Relaxed structures: La2CuO4

In La2CuO4, one La atom in 10 was replaced by Mo or W. All runs used one cell of 35 atoms, in which the atoms and the lattice relaxed.

Mo substituting for La in La2CuO4 (I4/mmm), 1 in 10, spin-polarized, relaxed in PBEsol:
{"group": "I4", "cell": {"a": 8.875, "c": 12.26}, "sites": [["Cu", "2a", 0, 0, 0.2039], ["Cu", "8c", 0.0996, 0.7033, 0.6992], ["La", "2a", 0, 0, 0.8354], ["La", "8c", 0.0935, 0.7022, 0.0573], ["La", "8c", 0.1046, 0.693, 0.3407], ["Mo", "2a", 0, 0, 0.5097], ["O", "4b", 0, 0.5, 0.2012], ["O", "4b", 0, 0.5, 0.4485], ["O", "8c", 0.0881, 0.1794, 0.4603], ["O", "8c", 0.0985, 0.202, 0.2011], ["O", "8c", 0.1019, 0.2069, 0.7041], ["O", "8c", 0.1086, 0.1993, 0.95]]}

Mo substituting for La in La2CuO4 (I4/mmm), 1 in 10, spin-polarized, relaxed in r2SCAN:
{"group": "I4", "cell": {"a": 8.947, "c": 12.382}, "sites": [["Cu", "2a", 0, 0, 0.2034], ["Cu", "8c", 0.0997, 0.7033, 0.6991], ["La", "2a", 0, 0, 0.8352], ["La", "8c", 0.0933, 0.7021, 0.0574], ["La", "8c", 0.1052, 0.6923, 0.3405], ["Mo", "2a", 0, 0, 0.5093], ["O", "4b", 0, 0.5, 0.2009], ["O", "4b", 0, 0.5, 0.4482], ["O", "8c", 0.0871, 0.1781, 0.4603], ["O", "8c", 0.0987, 0.202, 0.2012], ["O", "8c", 0.1016, 0.2067, 0.7046], ["O", "8c", 0.1095, 0.1992, 0.9503]]}

Mo substituting for La in La2CuO4 (I4/mmm), 1 in 10, spin-polarized, relaxed in HSE06 (doubtful):
{"group": "I4", "cell": {"a": 8.97, "c": 12.347}, "sites": [["Cu", "2a", 0, 0, 0.2026], ["Cu", "8c", 0.0992, 0.7028, 0.6991], ["La", "2a", 0, 0, 0.8352], ["La", "8c", 0.0929, 0.7023, 0.0575], ["La", "8c", 0.1065, 0.6901, 0.3403], ["Mo", "2a", 0, 0, 0.5049], ["O", "4b", 0, 0.5, 0.201], ["O", "4b", 0, 0.5, 0.4486], ["O", "8c", 0.0868, 0.1766, 0.4584], ["O", "8c", 0.0923, 0.1977, 0.2006], ["O", "8c", 0.1053, 0.2088, 0.7072], ["O", "8c", 0.1092, 0.199, 0.9514]]}

W substituting for La in La2CuO4 (I4/mmm), 1 in 10, relaxed in PBEsol:
{"group": "I4", "cell": {"a": 8.865, "c": 12.059}, "sites": [["Cu", "2a", 0, 0, 0.2051], ["Cu", "8c", 0.0989, 0.7042, 0.6953], ["La", "2a", 0, 0, 0.835], ["La", "8c", 0.0952, 0.7022, 0.0585], ["La", "8c", 0.0982, 0.6984, 0.3449], ["O", "4b", 0, 0.5, 0.2059], ["O", "4b", 0, 0.5, 0.4516], ["O", "8c", 0.0839, 0.1749, 0.4677], ["O", "8c", 0.0909, 0.1852, 0.6832], ["O", "8c", 0.1046, 0.201, 0.2046], ["O", "8c", 0.1098, 0.2004, 0.9469], ["W", "2a", 0, 0, 0.5403]]}

W substituting for La in La2CuO4 (I4/mmm), 1 in 10, relaxed in HSE06:
{"group": "I4", "cell": {"a": 8.951, "c": 12.088}, "sites": [["Cu", "2a", 0, 0, 0.2062], ["Cu", "8c", 0.0998, 0.706, 0.6947], ["La", "2a", 0, 0, 0.8335], ["La", "8c", 0.0934, 0.7032, 0.0593], ["La", "8c", 0.0977, 0.6966, 0.3443], ["O", "4b", 0, 0.5, 0.2078], ["O", "4b", 0, 0.5, 0.453], ["O", "8c", 0.082, 0.1712, 0.4682], ["O", "8c", 0.0873, 0.1849, 0.6821], ["O", "8c", 0.1082, 0.2024, 0.2053], ["O", "8c", 0.1119, 0.2003, 0.9465], ["W", "2a", 0, 0, 0.5379]]}
